Relaxed structures: SnGe2SiO8

In SnGe2SiO8, one Ge atom in 4 (site 1 of 2) was replaced by Ga or Bi. All runs used one cell of 24 atoms, in which the atoms and the lattice relaxed.

Ga substituting for Ge (site 1 of 2) in SnGe2SiO8 (Cmm2), 1 in 4, relaxed in PBE (VASP):
24
Lattice="6.336 0 0 0 -6.489 0 -3.168 3.2445 -5.9082" pbc="T T T"
Ge 3.168 -3.245 -5.886
Ga 0 0 -5.889
O 0 -2.044 -5.825
O 3.168 -1.227 -5.826
O 3.168 1.227 -5.826
O 0 2.044 -5.825
O -1.851 -3.245 -4.53
Si 0 -3.245 -4.489
O 1.851 -3.245 -4.53
O -1.387 0 -4.485
O 1.387 0 -4.485
Si 3.168 0 -4.434
O 0 -4.4 -3.073
O 0 -2.089 -3.073
Sn 3.168 -3.244 -2.961
O 3.168 -1.156 -2.997
Sn 0 0 -3
O 3.168 1.156 -2.997
Ge 0 -3.245 -1.468
O 1.856 -3.245 -1.424
O 4.48 -3.245 -1.424
O 1.254 0 -1.381
Ge 3.168 0 -1.414
O 5.082 0 -1.381

Bi substituting for Ge (site 1 of 2) in SnGe2SiO8 (Cmm2), 1 in 4, spin-polarized, relaxed in PBE (VASP):
24
Lattice="6.4687 0 0 0 -6.5982 0 -3.2344 3.2991 -6.0495" pbc="T T T"
Ge 3.234 -3.299 -6.024
O 0 -2.17 -5.975
O 3.234 -1.216 -5.973
Bi 0 0 -6.018
O 3.234 1.216 -5.973
O 0 2.17 -5.975
O -1.901 -3.299 -4.661
O 1.901 -3.299 -4.661
Si 0 -3.299 -4.554
Si 3.234 0 -4.513
O -1.482 0 -4.42
O 1.482 0 -4.42
O 0 -4.481 -3.187
O 0 -2.117 -3.187
Sn 3.234 -3.299 -3.13
O 3.234 -1.187 -3.023
Sn 0 0 -2.98
O 3.234 1.187 -3.023
O 1.838 -3.299 -1.627
O 4.631 -3.299 -1.627
Ge 0 -3.299 -1.513
Ge 3.234 0 -1.5
O 1.275 0 -1.39
O 5.194 0 -1.39
